Relaxed structures from a DFT study of Ni on Cu's site in Cu2O (Pn-3m)

They can include metastable forms and reference structures, such as a clean host or a free molecule. Learned potentials proposed many of the starting structures, and made any amorphous part.

A periodic cell (Cu35NiO18, charge +1, atomic moments summing to 2.1 μB), relaxed in r2SCAN:
54
Lattice="0 -4.2466 -8.4931 -8.4931 0 4.2466 -4.2466 8.4931 0" pbc="T T T"
O -3.204 1.075 -7.457
Cu -4.245 -2.137 -6.395
Cu -2.147 0.011 -6.393
Cu -4.254 2.192 -6.441
Cu -6.309 4.245 -6.431
O -1.072 -1.059 -5.35
O -5.313 -1.086 -5.325
O -9.546 3.207 -5.291
O -5.284 3.212 -5.309
Cu -6.386 -2.162 -4.277
Cu -4.254 -0.021 -4.259
Cu -6.349 2.147 -4.254
Cu -10.68 2.197 -4.253
Ni -8.49 -4.244 -4.246
Cu -2.107 -2.1 -4.243
Cu -8.457 -0.003 -4.243
Cu -8.495 4.276 -4.22
Cu -4.225 4.257 -4.226
O -7.426 -3.215 -3.185
O -7.416 1.089 -3.193
O -3.197 1.06 -3.206
O -7.402 5.327 -3.176
Cu -8.487 -2.132 -2.147
Cu -4.243 -2.122 -2.124
Cu -6.375 0.002 -2.134
Cu -2.129 0.022 -2.124
Cu -8.478 2.133 -2.115
Cu -4.255 2.115 -2.135
Cu -10.603 4.228 -2.124
Cu -6.359 4.245 -2.115
Cu -4.244 6.382 -2.101
O -5.332 -1.079 -1.073
O -5.317 3.159 -1.057
O -5.305 7.465 -1.064
O -9.536 3.187 -1.043
Cu -8.508 -0.01 -0.021
Cu -4.237 -0.029 -0.029
Cu -2.05 2.048 0.004
Cu -10.614 2.124 -0.002
Cu -6.383 2.101 0.005
Cu -8.478 4.269 0.007
Cu -4.276 4.251 -0.006
Cu -10.627 6.347 -0.005
Cu -6.346 6.411 0.027
O -3.185 1.039 1.042
O -7.448 1.035 1.06
O -11.661 5.307 1.103
O -7.419 5.333 1.074
Cu -10.586 4.237 2.145
Cu -6.365 4.247 2.121
Cu -8.487 6.384 2.144
Cu -6.42 0.003 2.181
Cu -8.478 2.056 2.191
O -9.528 3.173 3.207

A periodic cell (Cu35NiO18, charge +3), relaxed in r2SCAN:
54
Lattice="0 -4.2466 -8.4931 -8.4931 0 4.2466 -4.2466 8.4931 0" pbc="T T T"
Ni 0 -4.245 -8.492
O -3.201 1.07 -7.465
Cu -4.252 2.225 -6.491
Cu -6.277 4.224 -6.474
Cu -4.243 -2.138 -6.407
Cu -2.141 -0.004 -6.41
O -5.301 -1.078 -5.334
O -1.065 -1.057 -5.346
O -9.55 3.215 -5.291
O -5.274 3.206 -5.318
Cu -6.389 -2.165 -4.307
Cu -4.248 -0.018 -4.258
Cu -10.7 2.214 -4.263
Cu -2.095 -2.093 -4.229
Cu -8.458 -0.003 -4.229
Cu -6.337 2.152 -4.246
Cu -8.504 4.285 -4.219
Cu -4.231 4.267 -4.238
O -7.431 -3.208 -3.202
O -7.414 1.094 -3.189
O -3.189 1.059 -3.204
O -7.401 5.326 -3.177
Cu -8.472 -2.13 -2.137
Cu -4.242 -2.121 -2.125
Cu -6.376 0.005 -2.131
Cu -2.119 0.023 -2.115
Cu -8.471 2.136 -2.104
Cu -4.263 2.114 -2.148
Cu -10.618 4.23 -2.134
Cu -6.357 4.242 -2.118
Cu -4.262 6.378 -2.112
O -5.332 -1.079 -1.072
O -5.318 3.154 -1.06
O -9.546 3.191 -1.049
O -5.303 7.46 -1.05
Cu -8.5 -0.018 -0.008
Cu -4.228 -0.039 -0.031
Cu -2.026 2.029 0.018
Cu -10.615 2.124 -0.005
Cu -6.394 2.098 -0.001
Cu -8.485 4.265 0.004
Cu -4.273 4.252 -0.019
Cu -10.638 6.341 -0.019
Cu -6.344 6.416 0.055
O -3.181 1.029 1.042
O -7.456 1.042 1.072
O -11.666 5.306 1.101
O -7.431 5.325 1.079
Cu -6.366 4.246 2.118
Cu -6.452 0.019 2.223
Cu -8.48 2.019 2.248
Cu -10.591 4.253 2.166
Cu -8.49 6.382 2.153
O -9.531 3.178 3.219

A periodic cell (Cu35NiO18, charge -1), relaxed in r2SCAN:
54
Lattice="0 -4.2466 -8.4931 -8.4931 0 4.2466 -4.2466 8.4931 0" pbc="T T T"
O -3.178 1.051 -7.423
Cu -4.254 -2.129 -6.374
Cu -2.126 -0.019 -6.374
Cu -4.238 2.18 -6.412
Cu -6.298 4.237 -6.427
O -5.312 -1.062 -5.313
O -1.065 -1.083 -5.319
O -9.54 3.188 -5.316
O -5.298 3.184 -5.277
Cu -6.409 -2.154 -4.308
Cu -8.498 0.003 -4.252
Cu -8.479 4.243 -4.253
Ni -8.489 -4.245 -4.244
Cu -2.125 -2.127 -4.244
Cu -4.246 0.001 -4.249
Cu -6.366 2.122 -4.233
Cu -2.122 2.12 -4.25
Cu -10.67 2.185 -4.245
Cu -4.236 4.257 -4.23
O -7.426 -3.191 -3.193
O -7.433 1.056 -3.182
O -3.178 1.06 -3.182
O -7.429 5.309 -3.179
Cu -8.538 -2.171 -2.155
Cu -10.65 4.195 -2.153
Cu -4.242 -2.121 -2.124
Cu -6.368 -0.004 -2.127
Cu -2.082 0.054 -2.092
Cu -8.495 2.119 -2.123
Cu -4.238 2.127 -2.127
Cu -6.365 4.25 -2.123
Cu -4.193 6.421 -2.091
O -5.302 -1.06 -1.069
O -9.558 3.182 -1.066
O -5.3 3.19 -1.067
O -5.302 7.443 -1.052
Cu -8.496 -0.009 -0.017
Cu -4.253 0.006 0.007
Cu -6.368 2.125 -0.016
Cu -2.059 2.062 -0.003
Cu -8.489 4.244 -0.003
Cu -4.237 4.246 0.001
Cu -10.608 6.376 -0.005
Cu -6.324 6.404 0.057
O -7.433 1.062 1.031
O -3.189 1.059 1.068
O -11.669 5.333 1.07
O -7.423 5.311 1.057
Cu -6.368 4.247 2.118
Cu -10.608 4.269 2.125
Cu -8.477 6.377 2.123
Cu -6.425 0.01 2.174
Cu -8.494 2.066 2.164
O -9.555 3.198 3.171

A periodic cell (Cu35NiO18, atomic moments summing to 1 μB), relaxed in r2SCAN:
54
Lattice="0 -4.2466 -8.4931 -8.4931 0 4.2466 -4.2466 8.4931 0" pbc="T T T"
O -3.202 1.071 -7.456
Cu -6.282 4.248 -6.453
Cu -4.239 -2.137 -6.394
Cu -2.144 0.014 -6.393
Cu -4.244 2.208 -6.448
O -5.312 -1.087 -5.329
O -1.079 -1.056 -5.347
O -9.547 3.21 -5.29
O -5.285 3.209 -5.304
Cu -6.39 -2.151 -4.274
Cu -2.118 -2.106 -4.253
Cu -4.254 -0.019 -4.262
Cu -6.353 2.145 -4.255
Cu -8.474 0.007 -4.237
Cu -10.695 2.216 -4.248
Cu -8.479 4.264 -4.227
Cu -4.223 4.255 -4.226
O -7.424 -3.197 -3.178
O -7.419 1.09 -3.19
O -3.193 1.056 -3.205
O -7.404 5.323 -3.175
Cu -8.507 -2.137 -2.144
Cu -4.243 -2.122 -2.125
Cu -6.377 0.002 -2.135
Cu -2.108 0.021 -2.133
Cu -8.476 2.137 -2.11
Cu -4.256 2.112 -2.14
Cu -10.624 4.228 -2.116
Cu -6.356 4.247 -2.114
Cu -4.225 6.386 -2.106
O -5.33 -1.075 -1.074
O -5.313 3.158 -1.059
O -5.308 7.446 -1.071
O -9.54 3.191 -1.044
Cu -8.509 -0.008 -0.022
Cu -4.253 -0.016 -0.022
Cu -2.036 2.031 -0.001
Cu -10.613 2.124 -0.001
Cu -6.379 2.103 0.005
Cu -4.258 4.241 -0.012
Cu -8.478 4.266 0.012
Cu -10.615 6.354 0.005
Cu -6.343 6.398 0.025
O -3.184 1.037 1.04
O -7.446 1.039 1.055
O -11.653 5.304 1.099
O -7.42 5.334 1.079
Cu -10.589 4.234 2.145
Cu -6.365 4.247 2.122
Cu -8.493 6.383 2.145
Cu -6.448 0 2.202
Cu -8.488 2.039 2.199
O -9.53 3.176 3.207
Ni -8.49 0.001 4.245

A periodic cell (Cu79NiO40, charge +1, atomic moments summing to 2.1 μB), relaxed in r2SCAN:
120
Lattice="4.2466 8.4931 8.4931 8.4931 -4.2466 8.4931 4.2466 8.4931 -8.4931" pbc="T T T"
Cu 6.37 6.37 -4.245
Cu 4.258 8.506 -4.238
Cu 6.374 10.618 -4.245
O 5.295 5.312 -3.197
O 5.318 9.563 -3.172
Cu 2.123 4.246 -2.127
Cu 6.356 4.244 -2.138
Cu 4.242 6.375 -2.129
Cu 8.491 6.369 -2.125
Cu 6.379 8.494 -2.113
Cu 8.503 10.607 -2.123
Cu 6.371 12.74 -2.126
O 3.174 3.174 -1.064
O 7.437 7.426 -1.053
O 7.427 11.666 -1.071
Cu 2.108 2.096 -0.02
Cu 6.37 2.123 0
Cu 4.239 4.238 -0.004
Cu 8.484 4.238 -0.013
Cu 10.68 6.31 0.008
Cu 6.37 6.362 0.001
Cu 4.247 8.493 0
Cu 8.496 8.49 0.006
Cu 6.368 10.612 0.001
Cu 8.481 12.736 -0.013
O 9.556 5.292 1.046
O 9.533 13.813 1.042
O 1.068 1.04 1.066
O 5.321 1.064 1.076
O 5.307 5.296 1.056
O 5.311 9.548 1.066
O 9.557 9.554 1.063
Cu 2.131 -0.016 2.127
Cu 4.251 2.122 2.131
Cu 8.502 2.129 2.126
Cu 2.124 4.247 2.125
Cu 6.372 4.242 2.123
Cu 10.672 4.246 2.068
Cu 4.243 6.36 2.115
Cu 8.501 6.357 2.117
Cu 12.744 6.363 2.107
Cu 6.372 8.482 2.126
Cu 10.619 8.489 2.121
Cu 8.488 10.612 2.123
Cu 6.372 12.74 2.126
Cu 10.599 12.756 2.109
Cu 8.485 14.927 2.058
O 3.196 -1.064 3.196
O 3.188 3.186 3.186
O 7.437 3.186 3.189
O 11.695 3.203 3.185
O 7.438 7.418 3.183
O 11.685 7.424 3.176
O 7.422 11.669 3.188
O 11.658 11.689 3.172
Cu 10.627 2.134 4.239
Cu 8.496 4.251 4.249
Cu 6.369 6.365 4.247
Cu 10.618 6.374 4.246
Cu 8.492 8.488 4.243
Cu 12.739 8.492 4.242
Cu 10.609 10.618 4.238
Cu 8.483 12.738 4.24
Cu 12.728 12.74 4.235
Cu 4.259 -0.001 4.258
Cu 8.504 0.002 4.252
Cu 6.378 2.122 4.254
Cu 4.249 4.248 4.251
Cu 6.361 10.605 4.253
O 5.33 1.051 5.321
O 9.566 1.07 5.304
O 5.302 5.316 5.317
O 9.551 5.321 5.309
O 5.293 9.536 5.308
O 9.551 9.553 5.304
O 13.8 9.554 5.307
O 13.791 13.803 5.296
Cu 8.503 -2.188 6.435
Cu 6.388 -0.017 6.383
Cu 8.5 2.127 6.369
Cu 6.369 4.251 6.372
Cu 10.616 4.257 6.367
Cu 4.244 6.378 6.386
Cu 8.488 6.382 6.376
Cu 12.745 6.38 6.378
Cu 6.318 8.493 6.424
Cu 10.616 8.497 6.369
Cu 8.486 10.61 6.366
Cu 12.737 10.618 6.362
Cu 14.857 12.757 6.366
O 7.43 3.185 7.429
O 11.677 3.191 7.427
O 7.433 7.447 7.447
O 11.681 7.443 7.437
O 11.667 11.675 7.416
O 15.92 11.701 7.428
O 7.455 -1.074 7.451
Ni 8.493 -4.245 8.494
Cu 8.506 0.004 8.506
Cu 6.37 2.123 8.493
Cu 10.62 2.127 8.492
Cu 8.491 4.249 8.487
Cu 6.31 6.427 8.485
Cu 10.618 6.377 8.492
Cu 8.504 8.502 8.506
Cu 12.749 8.501 8.496
Cu 14.88 10.644 8.512
O 9.55 5.313 9.546
O 9.56 1.073 9.564
O 13.814 9.566 9.556
Cu 8.485 2.133 10.616
Cu 10.609 4.245 10.606
Cu 8.497 6.37 10.617
Cu 12.746 6.365 10.622
Cu 10.632 8.495 10.63
O 11.67 3.177 11.665
O 11.692 7.428 11.689
Cu 10.614 2.122 12.737
Cu 12.73 4.233 12.731
Cu 10.617 6.37 12.737

A periodic cell (Cu79NiO40, charge -1), relaxed in r2SCAN:
120
Lattice="4.2466 8.4931 8.4931 8.4931 -4.2466 8.4931 4.2466 8.4931 -8.4931" pbc="T T T"
Cu 6.368 6.366 -4.244
Cu 4.251 8.493 -4.232
Cu 6.37 10.617 -4.248
O 5.31 5.307 -3.176
O 5.315 9.561 -3.175
Cu 6.372 4.243 -2.119
Cu 4.245 6.367 -2.116
Cu 8.5 6.371 -2.114
Cu 6.374 8.495 -2.115
Cu 8.491 10.621 -2.125
Cu 6.377 12.754 -2.115
O 3.176 3.176 -1.069
O 7.431 7.428 -1.055
O 7.434 11.683 -1.059
Cu 2.086 2.089 -0.052
Cu 6.37 2.124 0.002
Cu 4.233 4.237 -0.004
Cu 8.491 4.249 0.008
Ni 12.74 4.249 0.005
Cu 10.681 6.306 0
Cu 6.367 6.365 0.003
Cu 4.247 8.493 0.002
Cu 8.499 8.486 0.004
Cu 6.373 10.62 0.001
Cu 10.616 10.617 0.001
Cu 8.499 12.737 0.008
O 1.063 1.059 1.061
O 5.305 1.065 1.063
O 5.297 5.3 1.055
O 9.542 5.309 1.07
O 9.56 9.548 1.063
O 5.31 9.557 1.058
O 9.562 13.784 1.072
Cu 2.086 -0.05 2.096
Cu 4.234 2.121 2.121
Cu 8.501 2.132 2.131
Cu 6.364 4.247 2.123
Cu 10.691 4.244 2.064
Cu 12.693 6.329 2.095
Cu 4.239 6.362 2.119
Cu 8.488 6.366 2.129
Cu 6.37 8.494 2.123
Cu 10.619 8.481 2.121
Cu 8.502 10.615 2.124
Cu 6.38 12.749 2.131
Cu 10.623 12.732 2.131
Cu 8.496 14.922 2.075
O 3.177 -1.068 3.182
O 3.186 3.189 3.189
O 7.428 3.188 3.188
O 11.68 3.181 3.217
O 7.429 7.433 3.188
O 11.682 7.423 3.184
O 7.441 11.679 3.184
O 11.69 11.678 3.197
Cu 4.235 0 4.239
Cu 8.489 -0.005 4.249
Cu 6.365 2.126 4.247
Cu 8.496 4.247 4.246
Cu 10.618 6.367 4.245
Cu 12.742 8.487 4.244
Cu 6.371 10.616 4.236
Cu 10.621 10.615 4.249
Cu 8.497 12.744 4.247
Cu 10.614 2.123 4.261
Cu 4.244 4.255 4.253
Cu 6.368 6.374 4.251
Cu 8.491 8.493 4.251
Cu 12.752 12.741 4.258
O 5.296 1.064 5.299
O 9.543 1.06 5.313
O 5.304 5.319 5.314
O 9.558 5.306 5.309
O 5.308 9.557 5.282
O 9.559 9.552 5.308
O 13.8 9.553 5.309
O 13.81 13.807 5.316
Cu 8.49 -2.183 6.424
Cu 6.362 0.009 6.365
Cu 10.606 -0.009 6.366
Cu 8.484 2.125 6.374
Cu 10.617 4.246 6.375
Cu 6.366 4.261 6.376
Cu 4.295 6.413 6.404
Cu 8.5 6.373 6.369
Cu 12.747 6.378 6.378
Cu 6.303 8.495 6.429
Cu 10.623 8.494 6.374
Cu 8.486 10.608 6.365
Cu 12.752 10.621 6.377
Cu 14.902 12.791 6.403
O 7.424 -1.044 7.423
O 7.426 3.193 7.433
O 11.676 3.183 7.439
O 7.446 7.431 7.428
O 11.689 7.44 7.442
O 11.681 11.676 7.435
O 15.926 11.684 7.439
Cu 8.486 0.003 8.487
Cu 10.612 2.12 8.496
Cu 8.487 4.254 8.492
Cu 6.307 6.435 8.498
Cu 10.62 6.375 8.494
Cu 8.498 8.491 8.49
Cu 12.753 8.504 8.501
Cu 14.901 10.653 8.548
O 9.55 1.057 9.556
O 9.555 5.312 9.552
O 13.811 9.565 9.565
Cu 10.608 -0.013 10.613
Cu 8.495 2.12 10.621
Cu 10.612 4.246 10.613
Cu 8.486 6.368 10.613
Cu 12.742 6.373 10.614
Cu 10.614 8.498 10.617
O 11.672 3.18 11.672
O 11.676 7.433 11.673
Cu 10.616 2.124 12.745
Cu 12.737 4.247 12.729
Cu 10.618 6.374 12.741

A periodic cell (Cu79NiO40, atomic moments summing to 1 μB), relaxed in r2SCAN:
120
Lattice="4.2466 8.4931 8.4931 8.4931 -4.2466 8.4931 4.2466 8.4931 -8.4931" pbc="T T T"
Cu 6.369 6.37 -4.245
Cu 4.258 8.504 -4.234
Cu 6.375 10.617 -4.242
O 5.296 5.311 -3.194
O 5.318 9.562 -3.168
Cu 6.357 4.243 -2.137
Cu 4.241 6.374 -2.127
Cu 8.497 6.364 -2.124
Cu 6.379 8.492 -2.113
Cu 8.504 10.606 -2.124
Cu 6.371 12.738 -2.127
O 3.175 3.178 -1.066
O 7.439 7.422 -1.056
O 7.429 11.665 -1.072
Ni 0 0 0
Cu 2.107 2.106 -0.017
Cu 6.37 2.123 0
Cu 4.239 4.239 -0.004
Cu 8.486 4.233 -0.014
Cu 10.702 6.283 0.003
Cu 6.371 6.361 -0.001
Cu 4.247 8.493 0
Cu 8.498 8.486 0.004
Cu 6.369 10.612 0
Cu 8.481 12.735 -0.012
O 9.558 5.286 1.045
O 9.535 13.808 1.043
O 1.067 1.061 1.074
O 5.32 1.066 1.077
O 5.308 5.296 1.056
O 5.312 9.548 1.065
O 9.556 9.552 1.062
Cu 10.7 4.242 2.043
Cu 8.493 14.944 2.047
Cu 2.113 -0.015 2.126
Cu 4.25 2.125 2.134
Cu 8.503 2.128 2.126
Cu 6.374 4.242 2.122
Cu 4.244 6.361 2.114
Cu 8.508 6.354 2.114
Cu 12.724 6.359 2.114
Cu 6.374 8.482 2.123
Cu 10.615 8.488 2.121
Cu 8.488 10.612 2.122
Cu 6.373 12.739 2.127
Cu 10.6 12.756 2.11
O 3.189 -1.06 3.194
O 3.186 3.188 3.189
O 7.439 3.186 3.188
O 11.695 3.201 3.189
O 7.443 7.418 3.177
O 11.674 7.426 3.184
O 7.423 11.668 3.189
O 11.658 11.69 3.175
Cu 10.626 2.132 4.237
Cu 4.25 4.249 4.25
Cu 8.497 4.251 4.25
Cu 6.374 6.367 4.242
Cu 8.49 8.488 4.243
Cu 12.736 8.491 4.243
Cu 10.606 10.618 4.24
Cu 8.484 12.738 4.241
Cu 12.731 12.74 4.238
Cu 4.256 -0.001 4.255
Cu 8.503 0.001 4.252
Cu 6.38 2.121 4.253
Cu 10.612 6.372 4.251
Cu 6.361 10.608 4.256
O 5.329 1.05 5.317
O 9.563 1.071 5.304
O 5.313 5.313 5.309
O 9.544 5.321 5.316
O 5.292 9.538 5.304
O 9.547 9.553 5.304
O 13.801 9.552 5.304
O 13.798 13.799 5.298
Cu 8.494 -2.205 6.446
Cu 6.386 -0.017 6.383
Cu 10.613 0 6.366
Cu 8.499 2.127 6.37
Cu 6.371 4.251 6.372
Cu 10.613 4.257 6.369
Cu 4.262 6.38 6.379
Cu 8.479 6.385 6.379
Cu 12.743 6.379 6.379
Cu 6.288 8.497 6.449
Cu 10.612 8.498 6.371
Cu 8.483 10.611 6.367
Cu 12.736 10.614 6.359
Cu 14.874 12.755 6.367
O 7.431 3.187 7.431
O 11.675 3.191 7.428
O 11.678 7.443 7.437
O 7.428 7.453 7.448
O 11.667 11.672 7.415
O 15.919 11.678 7.42
O 7.451 -1.069 7.45
Cu 8.505 0.004 8.505
Cu 6.37 2.123 8.493
Cu 10.618 2.127 8.493
Cu 8.489 4.253 8.489
Cu 10.615 6.378 8.494
Cu 6.286 6.455 8.49
Cu 8.5 8.505 8.506
Cu 12.747 8.5 8.497
Cu 14.88 10.633 8.51
O 9.547 5.317 9.549
O 9.558 1.074 9.565
O 13.812 9.561 9.558
Cu 10.616 0.001 10.62
Cu 8.483 2.133 10.617
Cu 10.607 4.247 10.606
Cu 8.49 6.375 10.617
Cu 12.746 6.365 10.62
Cu 10.629 8.496 10.63
O 11.669 3.177 11.662
O 11.69 7.428 11.687
Cu 10.612 2.122 12.734
Cu 12.729 4.236 12.728
Cu 10.618 6.369 12.738

A periodic cell (Cu35NiO18, charge +1, net moment 2 μB), relaxed in HSE06:
54
Lattice="0 -4.2466 -8.4931 -8.4931 0 4.2466 -4.2466 8.4931 0" pbc="T T T"
O -3.206 1.085 -7.465
Cu -4.237 -2.136 -6.398
Cu -2.146 0.021 -6.394
Cu -4.248 2.166 -6.414
Cu -6.334 4.246 -6.411
O -5.31 -1.088 -5.332
O -1.079 -1.05 -5.344
O -9.557 3.21 -5.283
O -5.283 3.214 -5.323
Cu -6.375 -2.148 -4.266
Cu -4.258 -0.019 -4.263
Cu -6.349 2.148 -4.258
Ni -8.491 -4.245 -4.246
Cu -2.114 -2.102 -4.25
Cu -8.464 0.005 -4.239
Cu -10.672 2.194 -4.248
Cu -8.485 4.272 -4.219
Cu -4.224 4.256 -4.231
O -7.434 -3.217 -3.18
O -7.414 1.089 -3.194
O -3.204 1.065 -3.21
O -7.402 5.328 -3.173
Cu -8.494 -2.118 -2.131
Cu -4.243 -2.123 -2.125
Cu -6.375 0.004 -2.134
Cu -2.143 0.015 -2.142
Cu -8.472 2.13 -2.112
Cu -4.261 2.117 -2.138
Cu -10.59 4.234 -2.107
Cu -6.358 4.244 -2.115
Cu -4.238 6.367 -2.117
O -5.331 -1.081 -1.076
O -5.318 3.159 -1.055
O -5.298 7.467 -1.069
O -9.53 3.183 -1.039
Cu -8.508 -0.009 -0.017
Cu -4.247 -0.025 -0.03
Cu -10.613 2.124 -0.001
Cu -6.383 2.1 0.009
Cu -2.058 2.052 -0.001
Cu -4.268 4.242 -0.011
Cu -8.475 4.266 0.013
Cu -10.62 6.35 0.001
Cu -6.357 6.397 0.016
O -3.174 1.036 1.033
O -7.449 1.033 1.074
O -11.654 5.298 1.096
O -7.422 5.335 1.081
Cu -10.586 4.227 2.145
Cu -6.366 4.247 2.121
Cu -8.495 6.383 2.148
Cu -6.397 0.002 2.162
Cu -8.483 2.081 2.165
O -9.526 3.162 3.216

A periodic cell (Cu35NiO18, net moment 1 μB), relaxed in HSE06:
54
Lattice="0 -4.2466 -8.4931 -8.4931 0 4.2466 -4.2466 8.4931 0" pbc="T T T"
O -3.206 1.077 -7.459
Cu -4.234 -2.137 -6.394
Cu -2.143 0.019 -6.394
Cu -4.245 2.19 -6.434
Cu -6.303 4.247 -6.435
O -5.304 -1.081 -5.333
O -1.082 -1.052 -5.342
O -9.554 3.21 -5.288
O -5.282 3.211 -5.314
Cu -6.368 -2.135 -4.262
Cu -2.121 -2.109 -4.256
Cu -4.251 -0.015 -4.264
Cu -6.352 2.146 -4.259
Ni -8.49 -4.246 -4.247
Cu -8.471 0.007 -4.237
Cu -10.675 2.194 -4.248
Cu -8.48 4.264 -4.229
Cu -4.222 4.256 -4.231
O -7.407 -3.178 -3.163
O -7.417 1.091 -3.191
O -3.195 1.06 -3.206
O -7.406 5.321 -3.174
Cu -8.497 -2.122 -2.132
Cu -4.243 -2.122 -2.125
Cu -6.374 0.007 -2.133
Cu -2.125 0.009 -2.14
Cu -8.477 2.135 -2.112
Cu -4.256 2.113 -2.137
Cu -10.607 4.24 -2.109
Cu -6.359 4.242 -2.116
Cu -4.236 6.37 -2.117
O -5.327 -1.073 -1.075
O -5.316 3.157 -1.059
O -5.325 7.426 -1.086
O -9.538 3.188 -1.043
Cu -8.51 -0.008 -0.017
Cu -4.253 -0.016 -0.021
Cu -10.613 2.124 -0.001
Cu -6.38 2.102 0.01
Cu -2.057 2.053 -0.001
Cu -4.262 4.241 -0.012
Cu -8.48 4.262 0.014
Cu -10.612 6.358 0.007
Cu -6.364 6.383 0.012
O -3.178 1.037 1.038
O -7.449 1.037 1.065
O -11.65 5.3 1.094
O -7.427 5.328 1.084
Cu -10.59 4.229 2.145
Cu -6.366 4.247 2.122
Cu -8.498 6.383 2.145
Cu -6.428 0 2.185
Cu -8.487 2.057 2.185
O -9.527 3.171 3.209

A periodic cell (Cu35NiO18, charge -1), relaxed in HSE06:
54
Lattice="0 -4.2466 -8.4931 -8.4931 0 4.2466 -4.2466 8.4931 0" pbc="T T T"
O -3.175 1.042 -7.419
Cu -4.261 -2.128 -6.369
Cu -2.124 -0.024 -6.373
Cu -4.239 2.177 -6.41
Cu -6.303 4.241 -6.422
O -5.315 -1.06 -5.309
O -1.062 -1.085 -5.317
O -9.528 3.184 -5.319
O -5.3 3.182 -5.268
Cu -6.403 -2.154 -4.298
Cu -8.501 0.006 -4.255
Cu -8.476 4.243 -4.255
Ni -8.488 -4.244 -4.245
Cu -2.124 -2.13 -4.245
Cu -4.246 0.001 -4.248
Cu -6.367 2.121 -4.229
Cu -10.667 2.182 -4.246
Cu -4.237 4.257 -4.228
O -7.425 -3.189 -3.189
O -7.437 1.056 -3.181
O -3.178 1.059 -3.184
O -7.429 5.308 -3.178
Cu -8.532 -2.166 -2.156
Cu -10.643 4.201 -2.153
Cu -4.242 -2.122 -2.124
Cu -6.37 -0.004 -2.128
Cu -2.089 0.046 -2.094
Cu -8.5 2.12 -2.125
Cu -4.234 2.125 -2.125
Cu -6.363 4.251 -2.121
Cu -4.2 6.416 -2.091
O -5.303 -1.059 -1.07
O -9.558 3.184 -1.064
O -5.296 3.19 -1.069
O -5.304 7.441 -1.056
Cu -8.495 -0.009 -0.019
Cu -4.256 0.006 0.007
Cu -10.615 2.121 -0.002
Cu -6.366 2.126 -0.02
Cu -2.064 2.066 -0.002
Cu -8.489 4.245 -0.003
Cu -4.233 4.242 0.004
Cu -10.609 6.379 -0.004
Cu -6.329 6.403 0.048
O -7.431 1.064 1.021
O -3.202 1.063 1.071
O -11.672 5.335 1.068
O -7.42 5.309 1.054
Cu -6.367 4.247 2.119
Cu -10.61 4.273 2.123
Cu -8.471 6.375 2.118
Cu -6.423 0.006 2.17
Cu -8.493 2.07 2.162
O -9.558 3.206 3.168

A periodic cell (Cu35NiO18, charge +1, net moment 2 μB), relaxed in DD-RSH-CAM:
54
Lattice="0 -4.2466 -8.4931 -8.4931 0 4.2466 -4.2466 8.4931 0" pbc="T T T"
O -3.207 1.103 -7.465
Cu -4.237 -2.132 -6.396
Cu -2.152 0.032 -6.387
Cu -4.26 2.169 -6.41
Cu -6.347 4.244 -6.402
O -5.3 -1.074 -5.336
O -1.082 -1.049 -5.346
O -9.55 3.206 -5.289
O -5.286 3.21 -5.322
Cu -6.354 -2.128 -4.264
Cu -4.251 -0.011 -4.26
Cu -6.345 2.134 -4.258
Cu -10.652 2.187 -4.256
Ni -8.49 -4.244 -4.247
Cu -2.122 -2.093 -4.248
Cu -8.458 -0.003 -4.243
Cu -4.218 4.249 -4.231
Cu -8.487 4.273 -4.22
O -7.403 -3.175 -3.159
O -7.419 1.086 -3.188
O -3.2 1.069 -3.204
O -7.402 5.328 -3.172
Cu -8.495 -2.109 -2.123
Cu -4.243 -2.123 -2.125
Cu -6.367 0.001 -2.143
Cu -2.143 0.012 -2.144
Cu -8.475 2.13 -2.117
Cu -4.258 2.118 -2.132
Cu -10.589 4.236 -2.105
Cu -6.366 4.247 -2.107
Cu -4.237 6.358 -2.126
O -5.331 -1.081 -1.077
O -5.313 3.162 -1.061
O -5.329 7.425 -1.09
O -9.533 3.178 -1.045
Cu -8.514 -0.001 -0.017
Cu -4.246 -0.026 -0.029
Cu -10.613 2.124 -0.001
Cu -6.387 2.114 0.009
Cu -2.079 2.059 0.006
Cu -8.481 4.259 0.01
Cu -4.274 4.25 -0.006
Cu -10.611 6.34 0
Cu -6.378 6.377 0.014
O -3.182 1.041 1.039
O -7.445 1.038 1.073
O -11.651 5.297 1.098
O -7.432 5.322 1.085
Cu -10.58 4.216 2.138
Cu -6.366 4.247 2.121
Cu -8.495 6.379 2.145
Cu -6.384 0.004 2.154
Cu -8.472 2.079 2.161
O -9.525 3.145 3.216

A periodic cell (Cu35NiO18, net moment 1 μB), relaxed in DD-RSH-CAM:
54
Lattice="0 -4.2466 -8.4931 -8.4931 0 4.2466 -4.2466 8.4931 0" pbc="T T T"
O -3.205 1.081 -7.457
Cu -4.239 -2.137 -6.392
Cu -2.145 0.022 -6.387
Cu -4.246 2.174 -6.417
Cu -6.315 4.245 -6.429
O -5.304 -1.08 -5.332
O -1.078 -1.055 -5.345
O -9.55 3.204 -5.292
O -5.283 3.209 -5.316
Cu -6.366 -2.136 -4.262
Cu -2.124 -2.102 -4.251
Cu -4.25 -0.014 -4.261
Cu -6.348 2.137 -4.261
Cu -8.464 0.003 -4.241
Cu -10.664 2.189 -4.246
Cu -8.486 4.265 -4.227
Cu -4.216 4.252 -4.235
O -7.404 -3.17 -3.158
O -7.42 1.092 -3.187
O -3.193 1.061 -3.202
O -7.407 5.321 -3.174
Cu -8.5 -2.122 -2.134
Cu -4.243 -2.122 -2.125
Cu -6.369 0.002 -2.143
Cu -2.125 0.009 -2.137
Cu -8.479 2.136 -2.116
Cu -4.253 2.112 -2.133
Cu -10.607 4.239 -2.112
Cu -6.364 4.247 -2.107
Cu -4.232 6.371 -2.115
O -5.326 -1.073 -1.076
O -5.313 3.156 -1.063
O -5.328 7.418 -1.091
O -9.54 3.187 -1.047
Cu -8.516 -0.004 -0.014
Cu -4.247 -0.017 -0.022
Cu -10.613 2.124 -0.001
Cu -6.384 2.111 0.011
Cu -2.068 2.058 -0.003
Cu -4.269 4.245 -0.008
Cu -8.482 4.262 0.012
Cu -10.609 6.35 0.002
Cu -6.366 6.383 0.013
O -3.182 1.043 1.043
O -7.448 1.039 1.067
O -11.654 5.303 1.096
O -7.428 5.327 1.082
Cu -10.587 4.226 2.138
Cu -6.366 4.247 2.122
Cu -8.493 6.384 2.143
Cu -6.416 0.003 2.18
Cu -8.486 2.073 2.168
O -9.527 3.166 3.208
Ni -8.49 0.001 4.246
